Tetragonal Ag4SnSe2S2 from first principles

This crystal was modelled from Ag4TiS4 (I-42m; itself made from Cu4TiS4 by substitution) by making a 2 + 2 superlattice of S and Se (001) planes (on the ordered crystal's own axes), then replacing Ti by Sn.

The geometry is from PBEsol (VASP, 500 eV cutoff) under symmetry constraints. Values from the machine-learned potential SevenNet-0 follow a separate relaxation.

Computing times, on virtual CPUs of a shared server
Method | k-points | One run
PBEsol (VASP) | 5×5×3 | 4.5 min on 2 CPUs
SevenNet-0 | n/a | under 1 s on 1 CPU
One run is the wall time to compute the 18-atom cell from scratch, at fixed geometry with those k-points, plus any analysis of its bands, orbitals and charges, which differs between methods.

An atom moved by 1.7 Å as the cell relaxed, so its bonds may not be those that it was built with. A machine-learned potential finds that this structure, once disturbed, distorts and gains at least 90 meV per atom. The density of states is a broadened average over interpolated bands, and can be 20% or more from the value at the Fermi level itself. The orbitals' densities at the program's own Fermi level add up to more than the PBEsol density of states. Two such values in three are over 10% too low, and some by half. The formation energy's elemental references include the S8 molecule.

data_Ag4SnSe2S2
_symmetry_space_group_name_H-M 'P-421m'
_symmetry_Int_Tables_number 113
_cell_length_a 6.08
_cell_length_b 6.08
_cell_length_c 10.901
_cell_angle_alpha 90
_cell_angle_beta 90
_cell_angle_gamma 90
loop_
_atom_site_label
_atom_site_fract_x
_atom_site_fract_y
_atom_site_fract_z
Se1 0.2202 0.7202 0.1303
S1 0.2424 0.2576 0.4173
Sn1 0 0.5 0.3014
Ag1 0 0 0.2836
Ag2 0.5 0 0.0412
Ag3 0.5 0 0.3009

Property | Method and value
Formation energy (eV/atom) | PBEsol gives −0.047, SevenNet-0 gives −0.105
Volume per atom (Å³) | PBEsol gives 22.39, SevenNet-0 gives 24.81
Density of states within 0.4 eV of E_F (states/eV per atom) | PBEsol gives 0.10

It has no band gap in PBEsol.

At 0 K, SevenNet-0 finds a vibration that is very soft or unstable.